Relaxed structures: TiVO3

Biaxial strain was applied to TiVO3 in the (11-20) plane. Positive strain is tensile. The atoms and the rest of the lattice relaxed, so that the only stress is the imposed one.

TiVO3 (R3c), spin-polarized, relaxed in PBE (GPAW):
{"group": "R3c", "cell": {"a": 5.031, "c": 14.407}, "sites": [["O", "18b", 0.0096, 0.319, 0.2509], ["Ti", "6a", 0, 0, 0.1515], ["V", "6a", 0, 0, 0.3458]]}

TiVO3 (R3c), -0.8% biaxial strain in the (11-20) plane, spin-polarized, relaxed in PBE (GPAW):
{"group": "Cc", "cell": {"a": 8.645, "b": 5.078, "c": 5.568, "beta": 121.17}, "sites": [["O", "4a", 0.1603, 0.0995, 0.2514], ["O", "4a", 0.3456, 0.4149, 0.7543], ["O", "4a", 0.4958, 0.0614, 0.2524], ["Ti", "4a", 0.4022, 0.2513, 0.4535], ["V", "4a", 0.0961, 0.2489, 0.5383]]}

TiVO3 (R3c), -1.6% biaxial strain in the (11-20) plane, spin-polarized, relaxed in PBE (GPAW):
{"group": "Cc", "cell": {"a": 8.575, "b": 5.053, "c": 5.523, "beta": 121.17}, "sites": [["O", "4a", 0.0001, 0.4369, 0.752], ["O", "4a", 0.1595, 0.0919, 0.2513], ["O", "4a", 0.3423, 0.41, 0.7532], ["Ti", "4a", 0.405, 0.2514, 0.4624], ["V", "4a", 0.0931, 0.2495, 0.5311]]}

TiVO3 (R3c), -2.4% biaxial strain in the (11-20) plane, spin-polarized, relaxed in PBE (GPAW):
{"group": "Cc", "cell": {"a": 8.505, "b": 5.09, "c": 5.478, "beta": 121.17}, "sites": [["O", "4a", 0.0006, 0.439, 0.7521], ["O", "4a", 0.1599, 0.0901, 0.251], ["O", "4a", 0.3415, 0.4106, 0.7537], ["Ti", "4a", 0.4054, 0.2523, 0.462], ["V", "4a", 0.0926, 0.2492, 0.5313]]}

TiVO3 (R3c), -2.4% biaxial strain in the (11-20) plane, other dimensions held, spin-polarized, relaxed in PBE (GPAW):
{"group": "Cc", "cell": {"a": 8.505, "b": 5.031, "c": 5.478, "beta": 121.17}, "sites": [["O", "4a", 0.0009, 0.4365, 0.7522], ["O", "4a", 0.1599, 0.0897, 0.2515], ["O", "4a", 0.3412, 0.4098, 0.7531], ["Ti", "4a", 0.4053, 0.2517, 0.4629], ["V", "4a", 0.0926, 0.2493, 0.5304]]}
